Relaxed structures: TiTe

In TiTe, every Ti atom was replaced by Co, Ni or Pt. Each began in the structure of TiTe, and the atoms and the lattice relaxed within its symmetry.

TiTe (P63/mmc), unstable to distortion according to a learned potential, relaxed in PBE (Quantum ESPRESSO):
{"group": "P6_3/mmc", "cell": {"a": 3.697, "c": 7.258}, "sites": [["Te", "2d", "1/3", "2/3", 0.75], ["Ti", "2a", 0, 0, 0]]}

NiTe (P63/mmc), relaxed in PBE (Quantum ESPRESSO):
{"group": "P6_3/mmc", "cell": {"a": 4.051, "c": 5.289}, "sites": [["Ni", "2a", 0, 0, 0], ["Te", "2d", "1/3", "2/3", 0.75]]}

PtTe (P63/mmc), relaxed in PBE (Quantum ESPRESSO):
{"group": "P6_3/mmc", "cell": {"a": 4.295, "c": 5.622}, "sites": [["Pt", "2a", 0, 0, 0], ["Te", "2d", "1/3", "2/3", 0.75]]}

NiTe (P63/mmc), held on the lattice of TiTe, spin-polarized, relaxed in PBE (Quantum ESPRESSO):
{"group": "P6_3/mmc", "cell": {"a": 3.697, "c": 7.258}, "sites": [["Ni", "2a", 0, 0, 0], ["Te", "2d", "1/3", "2/3", 0.75]]}
